Monoclinic BiSbTe5 from first principles

This crystal was modelled from Sb2Te5 (C2/m) by replacing 50% of the Sb by Bi in an ordered pattern.

Method
Structure relaxed by rVV10 in our DFT code. Also run on that structure: the hybrid HSE06+D3(BJ) (VASP). Relaxed separately: r2SCAN+D3(BJ) (our DFT code).

Computing times, on virtual CPUs of a shared Intel Xeon server
Method | k-points | One run
rVV10 (our DFT code) | 6×6×3 | 2 min on 1 CPU
r2SCAN+D3(BJ) (our DFT code) | 6×6×3 | 1.6 min on 1 CPU
SCAN0 (VASP) | 3×3×2 | not given
HSE06+D3(BJ) (VASP) | 3×3×2 | not given
One run is the wall time to compute the 7-atom cell from scratch, at fixed geometry with those k-points, plus any analysis of its bands, orbitals and charges, which differs between methods.

Spin-orbit coupling is left out of the properties listed below, though the crystal holds Bi, Sb and Te. The geometry comes from the rVV10 functional, which tends to make lattice constants too large, by up to about 3%.

Structure
data_BiSbTe5
_symmetry_space_group_name_H-M 'Cm'
_symmetry_Int_Tables_number 8
_cell_length_a 15.027
_cell_length_b 4.321
_cell_length_c 9.063
_cell_angle_alpha 90
_cell_angle_beta 117.48
_cell_angle_gamma 90
loop_
_atom_site_label
_atom_site_fract_x
_atom_site_fract_y
_atom_site_fract_z
Bi1 0.38 0 0.6549
Sb1 0.6147 0 0.3451
Te1 0.0061 0 0.0041
Te2 0.1389 0 0.5825
Te3 0.8541 0 0.4086
Te4 0.3939 0 0.1109
Te5 0.6122 0 0.8938

Properties
Property | rVV10 | HSE06+D3(BJ) | r2SCAN+D3(BJ)
Band gap (eV) | 0.23 | 0.56 | 0.53
Formation energy (eV/atom) | 0.004 | n/a | −0.015
Volume per atom (Å³) | 37.29 | n/a | 37.67
Bulk modulus (GPa) | 18 | n/a | 11

Local-orbital LDA in the program CP2K disagrees on the volume per atom, giving 34.44 Å³. The machine-learned potential MACE-MPA-0+D3(BJ) has no result, as it relaxes the crystal to another structure.

Stability
At 0 K, rVV10 finds no imaginary vibration at the zone centre.